Relaxed structures: Ni3Ge2

In Ni3Ge2, one Ge atom in 12 (6-fold site) was replaced by Ga or As. All runs used one cell of 30 atoms, in which the atoms and the lattice relaxed.

Ni3Ge2 (P2/c), relaxed in r2SCAN:
{"group": "P2/c", "cell": {"a": 3.783, "b": 6.69, "c": 4.944, "beta": 90.07}, "sites": [["Ge", "2e", 0, 0.3204, 0.25], ["Ge", "2f", 0.5, 0.1294, 0.75], ["Ni", "2a", 0, 0, 0], ["Ni", "2b", 0.5, 0.5, 0], ["Ni", "2e", 0, 0.329, 0.75]]}

Ni3Ge2 (P2/c), relaxed in PBEsol:
{"group": "P2/c", "cell": {"a": 3.777, "b": 6.661, "c": 4.929, "beta": 90.1}, "sites": [["Ge", "2e", 0, 0.3187, 0.25], ["Ge", "2f", 0.5, 0.1292, 0.75], ["Ni", "2a", 0, 0, 0], ["Ni", "2b", 0.5, 0.5, 0], ["Ni", "2e", 0, 0.3299, 0.75]]}

Ni3Ge2 (P2/c), relaxed in r2SCAN+rVV10:
{"group": "P2/c", "cell": {"a": 3.773, "b": 6.664, "c": 4.928, "beta": 90.07}, "sites": [["Ge", "2e", 0, 0.3198, 0.25], ["Ge", "2f", 0.5, 0.1293, 0.75], ["Ni", "2a", 0, 0, 0], ["Ni", "2b", 0.5, 0.5, 0], ["Ni", "2e", 0, 0.3294, 0.75]]}

Ni3Ge2 (P2/c), relaxed in HSE06:
{"group": "P2/c", "cell": {"a": 3.764, "b": 6.619, "c": 4.994, "beta": 90.03}, "sites": [["Ge", "2e", 0, 0.3188, 0.25], ["Ge", "2f", 0.5, 0.1296, 0.75], ["Ni", "2a", 0, 0, 0], ["Ni", "2b", 0.5, 0.5, 0], ["Ni", "2e", 0, 0.3312, 0.75]]}

Ga substituting for Ge (6-fold site) in Ni3Ge2 (P2/c), 1 in 12, relaxed in r2SCAN:
30
Lattice="-4.9342 -3.7968 0 0 0 -6.6733 4.9354 -7.5952 0" pbc="T T T"
Ge -1.231 -9.486 -5.809
Ge -1.235 -5.703 -5.809
Ga -1.233 -1.899 -5.802
Ge -3.701 -3.797 -4.55
Ni -1.233 -7.595 -4.475
Ge 1.249 -7.605 -4.543
Ni 3.71 -7.567 -4.462
Ni -1.242 -3.825 -4.462
Ge 1.219 -3.787 -4.543
Ni 0.007 -9.483 -3.328
Ni -2.473 -5.706 -3.328
Ni 0.001 -5.705 -3.332
Ni 2.467 -5.688 -3.332
Ni -2.462 -1.897 -3.34
Ni -0.005 -1.9 -3.34
Ni 1.239 -7.596 -2.202
Ni -3.701 -3.797 -2.208
Ni 1.229 -3.796 -2.202
Ge -1.233 -7.595 -2.135
Ge 3.705 -7.597 -2.128
Ge -1.237 -3.796 -2.128
Ge 1.295 -9.49 -0.858
Ge 1.234 -5.696 -0.876
Ge 1.174 -1.902 -0.858
Ni 0.005 -11.353 -0.008
Ni -2.469 -7.587 -0.004
Ni 0.003 -7.602 -0.004
Ni 2.471 -7.563 -0.002
Ni -2.471 -3.836 -0.008
Ni -0.003 -3.83 -0.002

Ga substituting for Ge (6-fold site) in Ni3Ge2 (P2/c), 1 in 12, relaxed in PBEsol:
30
Lattice="-4.9213 -3.7898 0 0 0 -6.6466 4.9211 -7.5794 0" pbc="T T T"
Ge -1.229 -9.467 -5.785
Ge -1.232 -5.692 -5.785
Ga -1.23 -1.895 -5.781
Ni -1.23 -7.58 -4.451
Ge 1.244 -7.589 -4.535
Ge -3.691 -3.79 -4.542
Ge 1.217 -3.78 -4.535
Ni 3.699 -7.554 -4.439
Ni -1.238 -3.815 -4.439
Ni 0.005 -9.465 -3.315
Ni -2.466 -5.694 -3.315
Ni 0 -5.692 -3.319
Ni 2.46 -5.677 -3.319
Ni -2.456 -1.893 -3.326
Ni -0.005 -1.896 -3.326
Ni 1.234 -7.581 -2.2
Ni -3.691 -3.79 -2.205
Ni 1.226 -3.789 -2.2
Ge -1.23 -7.58 -2.116
Ge 3.694 -7.582 -2.11
Ge -1.234 -3.787 -2.11
Ge 1.286 -9.472 -0.855
Ge 1.23 -5.685 -0.872
Ge 1.174 -1.897 -0.855
Ni 0.003 -11.331 -0.008
Ni -2.463 -7.573 -0.003
Ni 0.002 -7.586 -0.003
Ni 2.463 -7.548 -0.002
Ni -2.464 -3.828 -0.008
Ni -0.003 -3.821 -0.002

Ga substituting for Ge (6-fold site) in Ni3Ge2 (P2/c), 1 in 12, relaxed in r2SCAN+rVV10:
30
Lattice="-4.9179 -3.7861 0 0 0 -6.6478 4.9188 -7.5733 0" pbc="T T T"
Ge -1.228 -9.459 -5.787
Ge -1.23 -5.687 -5.787
Ga -1.229 -1.893 -5.782
Ni -1.229 -7.573 -4.455
Ge 1.245 -7.584 -4.529
Ge -3.688 -3.786 -4.537
Ge 1.215 -3.776 -4.529
Ni 3.698 -7.547 -4.442
Ni -1.238 -3.813 -4.442
Ni 0.007 -9.456 -3.316
Ni -2.465 -5.689 -3.316
Ni 0.001 -5.688 -3.32
Ni 2.459 -5.672 -3.32
Ni -2.454 -1.891 -3.327
Ni -0.005 -1.895 -3.327
Ni 1.235 -7.574 -2.197
Ni -3.688 -3.786 -2.203
Ni 1.225 -3.786 -2.197
Ge -1.229 -7.573 -2.123
Ge 3.693 -7.575 -2.116
Ge -1.233 -3.785 -2.116
Ge 1.29 -9.463 -0.854
Ge 1.23 -5.68 -0.872
Ge 1.17 -1.896 -0.854
Ni 0.005 -11.32 -0.008
Ni -2.461 -7.565 -0.004
Ni 0.003 -7.581 -0.004
Ni 2.463 -7.541 -0.001
Ni -2.463 -3.826 -0.008
Ni -0.003 -3.818 -0.001

Ga substituting for Ge (6-fold site) in Ni3Ge2 (P2/c), 1 in 12, relaxed in HSE06:
30
Lattice="-4.9547 -3.7853 0 0 0 -6.6251 4.9601 -7.5777 0" pbc="T T T"
Ni 2.484 -7.543 -6.624
Ni 0 -3.821 -6.624
Ge -1.234 -9.461 -5.765
Ge -1.237 -5.688 -5.765
Ga -1.238 -1.893 -5.756
Ge 1.257 -7.587 -4.516
Ge -3.716 -3.786 -4.523
Ge 1.226 -3.777 -4.516
Ni -1.236 -7.575 -4.436
Ni 3.731 -7.543 -4.415
Ni -1.248 -3.821 -4.415
Ni 0.01 -9.455 -3.294
Ni -2.481 -5.695 -3.294
Ni 0.004 -5.695 -3.31
Ni 2.479 -5.669 -3.31
Ni -2.473 -1.892 -3.32
Ni -0.004 -1.894 -3.32
Ni 1.258 -7.575 -2.198
Ni -3.716 -3.786 -2.203
Ni 1.226 -3.789 -2.198
Ge -1.236 -7.575 -2.117
Ge 3.725 -7.582 -2.103
Ge -1.242 -3.782 -2.103
Ge 1.298 -9.465 -0.86
Ge 1.242 -5.682 -0.876
Ge 1.186 -1.899 -0.86
Ni 0.012 -11.322 -0.008
Ni -2.477 -7.567 -0.008
Ni 0.006 -7.582 -0.008
Ni -2.483 -3.828 -0.008

As substituting for Ge (6-fold site) in Ni3Ge2 (P2/c), 1 in 12, relaxed in r2SCAN:
30
Lattice="-4.9639 -3.7801 0 0 0 -6.7109 4.946 -7.537 0" pbc="T T T"
Ni -0.03 -11.26 -6.709
Ni -0.033 -7.58 -6.666
Ni -2.5 -7.501 -6.666
Ni -2.503 -3.821 -6.709
As -1.258 -1.882 -5.974
Ge 3.65 -5.662 -5.778
Ge -1.219 -5.639 -5.778
Ni 3.711 -7.651 -4.517
Ge 1.211 -7.562 -4.537
Ni -1.266 -7.54 -4.466
Ge -3.739 -3.772 -4.547
Ge 1.22 -3.739 -4.537
Ni -1.28 -3.649 -4.517
Ni -0.033 -9.447 -3.38
Ni 2.46 -5.699 -3.416
Ni -2.5 -5.634 -3.38
Ni -0.029 -5.602 -3.416
Ni 2.441 -9.392 -3.223
Ni -0.01 -1.909 -3.223
Ni 1.154 -7.475 -2.186
Ge 3.682 -7.501 -2.155
Ni -3.739 -3.772 -2.198
Ge -1.251 -3.799 -2.155
Ni 1.277 -3.825 -2.186
Ge -1.266 -7.54 -2.124
Ge 1.181 -9.414 -0.906
Ge -3.714 -5.667 -0.906
Ge 1.215 -5.65 -0.77
Ni 2.445 -7.549 -0.003
Ni -0.014 -3.751 -0.003

As substituting for Ge (6-fold site) in Ni3Ge2 (P2/c), 1 in 12, relaxed in PBEsol:
30
Lattice="-4.9464 -3.7764 0 0 0 -6.6792 4.9275 -7.5278 0" pbc="T T T"
Ni -0.031 -11.246 -6.678
Ni -2.495 -3.818 -6.678
Ni -0.034 -7.574 -6.637
Ni -2.492 -7.49 -6.637
As -1.253 -1.88 -5.948
Ge 3.638 -5.654 -5.75
Ge -1.217 -5.633 -5.75
Ge 1.208 -7.556 -4.528
Ni 3.698 -7.641 -4.49
Ge -3.726 -3.768 -4.539
Ge 1.213 -3.731 -4.528
Ni -1.277 -3.647 -4.49
Ni -1.263 -7.532 -4.438
Ni -0.033 -9.435 -3.362
Ni 2.449 -5.69 -3.401
Ni -2.492 -5.629 -3.362
Ni -0.028 -5.597 -3.401
Ni 2.433 -9.381 -3.209
Ni -0.012 -1.907 -3.209
Ni 1.154 -7.467 -2.182
Ni -3.726 -3.768 -2.195
Ni 1.267 -3.821 -2.182
Ge -1.263 -7.532 -2.102
Ge 3.667 -7.488 -2.133
Ge -1.246 -3.799 -2.133
Ge 1.183 -9.403 -0.901
Ge -3.709 -5.661 -0.901
Ge 1.21 -5.644 -0.767
Ni 2.437 -7.538 -0.001
Ni -0.016 -3.749 -0.001

As substituting for Ge (6-fold site) in Ni3Ge2 (P2/c), 1 in 12, relaxed in r2SCAN+rVV10:
30
Lattice="-4.9466 -3.7687 0 0 0 -6.6833 4.9313 -7.5174 0" pbc="T T T"
Ni -0.028 -11.238 -6.68
Ni -2.493 -3.8 -6.68
Ni -0.031 -7.555 -6.642
Ni -2.49 -7.484 -6.642
As -1.253 -1.876 -5.937
Ge -1.219 -5.624 -5.759
Ge 3.644 -5.646 -5.759
Ni 3.697 -7.622 -4.494
Ge 1.208 -7.539 -4.524
Ge -3.726 -3.761 -4.532
Ge 1.217 -3.731 -4.524
Ni -1.272 -3.648 -4.494
Ni -1.261 -7.519 -4.447
Ni -0.031 -9.42 -3.364
Ni 2.452 -5.679 -3.395
Ni -2.49 -5.619 -3.364
Ni -0.027 -5.591 -3.395
Ni 2.436 -9.37 -3.219
Ni -0.01 -1.9 -3.219
Ni 1.158 -7.462 -2.181
Ni -3.726 -3.761 -2.191
Ni 1.268 -3.808 -2.181
Ge -1.261 -7.519 -2.113
Ge 3.671 -7.484 -2.141
Ge -1.245 -3.787 -2.141
Ge 1.176 -9.39 -0.899
Ge -3.697 -5.649 -0.899
Ge 1.213 -5.635 -0.778
Ni 2.438 -7.529 -0.002
Ni -0.013 -3.741 -0.002

As substituting for Ge (6-fold site) in Ni3Ge2 (P2/c), 1 in 12, relaxed in HSE06:
30
Lattice="-5.0304 -3.7484 0 0 0 -6.6254 5.02 -7.4838 0" pbc="T T T"
Ni -2.529 -7.463 -6.581
Ni -0.029 -7.503 -6.581
Ni 5.003 -7.468 -6.622
Ni -2.531 -3.749 -6.622
As -1.274 -1.867 -5.849
Ge -1.252 -5.598 -5.72
Ge 3.724 -5.62 -5.72
Ge 1.229 -7.488 -4.493
Ge -3.789 -3.741 -4.502
Ge 1.244 -3.729 -4.493
Ni 3.758 -7.568 -4.443
Ni -1.279 -7.483 -4.393
Ni -1.285 -3.649 -4.443
Ni -0.026 -9.38 -3.35
Ni -2.532 -5.585 -3.35
Ni 2.498 -5.659 -3.338
Ni -0.026 -5.559 -3.338
Ni 2.483 -9.326 -3.211
Ni -0.01 -1.891 -3.211
Ni 1.165 -7.45 -2.177
Ni 1.307 -3.767 -2.177
Ni -3.789 -3.741 -2.186
Ge -1.279 -7.483 -2.082
Ge 3.742 -7.464 -2.115
Ge -1.269 -3.753 -2.115
Ge 1.183 -9.352 -0.878
Ge -3.74 -5.614 -0.878
Ge 1.236 -5.609 -0.796
Ni 2.481 -7.502 -0.005
Ni -0.008 -3.715 -0.005
